Relaxed structures: Sr2CrNbO6

In Sr2CrNbO6, the spins of the Cr atoms were started parallel, alternating in sign from one plane of Cr to the next, or absent. The atoms, the lattice and the sizes of the moments relaxed in each state.

Sr2CrNbO6 (Fm-3m), spins ferromagnetic, unstable to distortion according to a learned potential, relaxed in r2SCAN (VASP):
{"group": "Fm-3m", "cell": {"a": 7.895}, "sites": [["Cr", "4a", 0, 0, 0], ["Nb", "4b", 0, 0, 0.5], ["O", "24e", 0, 0, 0.2498], ["Sr", "8c", 0.25, 0.25, 0.25]]}

Sr2CrNbO6 (Fm-3m), spins ferromagnetic, unstable to distortion according to a learned potential, relaxed in PBEsol (VASP):
{"group": "Fm-3m", "cell": {"a": 7.841}, "sites": [["Cr", "4a", 0, 0, 0], ["Nb", "4b", 0, 0, 0.5], ["O", "24e", 0, 0, 0.2484], ["Sr", "8c", 0.25, 0.25, 0.25]]}

Sr2CrNbO6 (started in Fm-3m), spins alternating (001) planes, relaxed in r2SCAN (VASP):
{"group": "I4/mmm", "cell": {"a": 5.581, "c": 7.888}, "sites": [["Cr", "2a", 0, 0, 0], ["Nb", "2b", 0, 0, 0.5], ["O", "4e", 0, 0, 0.2495], ["O", "8h", 0.2496, 0.2496, 0], ["Sr", "4d", 0, 0.5, 0.25]]}

Sr2CrNbO6 (started in Fm-3m), spins alternating (001) planes, relaxed in PBEsol (VASP):
{"group": "I4/mmm", "cell": {"a": 5.539, "c": 7.824}, "sites": [["Cr", "2a", 0, 0, 0], ["Nb", "2b", 0, 0, 0.5], ["O", "4e", 0, 0, 0.2476], ["O", "8h", 0.2481, 0.2481, 0], ["Sr", "4d", 0, 0.5, 0.25]]}

Sr2CrNbO6 (started in Fm-3m), spins alternating (111) planes, relaxed in r2SCAN (VASP):
{"group": "R-3m", "cell": {"a": 5.58, "c": 13.669}, "sites": [["Cr", "3a", 0, 0, 0], ["Nb", "3b", 0, 0, 0.5], ["O", "18h", 0.0006, 0.5003, 0.7499], ["Sr", "6c", 0, 0, 0.25]]}

Sr2CrNbO6 (started in Fm-3m), spins alternating (111) planes, relaxed in PBEsol (VASP):
{"group": "R-3m", "cell": {"a": 5.538, "c": 13.567}, "sites": [["Cr", "3a", 0, 0, 0], ["Nb", "3b", 0, 0, 0.5], ["O", "18h", 0.0029, 0.5014, 0.7494], ["Sr", "6c", 0, 0, 0.2499]]}

Sr2CrNbO6 (Fm-3m), no spin, relaxed in r2SCAN (VASP):
{"group": "Fm-3m", "cell": {"a": 7.838}, "sites": [["Cr", "4a", 0, 0, 0], ["Nb", "4b", 0, 0, 0.5], ["O", "24e", 0, 0, 0.2464], ["Sr", "8c", 0.25, 0.25, 0.25]]}

Sr2CrNbO6 (Fm-3m), no spin, relaxed in PBEsol (VASP):
{"group": "Fm-3m", "cell": {"a": 7.784}, "sites": [["Cr", "4a", 0, 0, 0], ["Nb", "4b", 0, 0, 0.5], ["O", "24e", 0, 0, 0.245], ["Sr", "8c", 0.25, 0.25, 0.25]]}
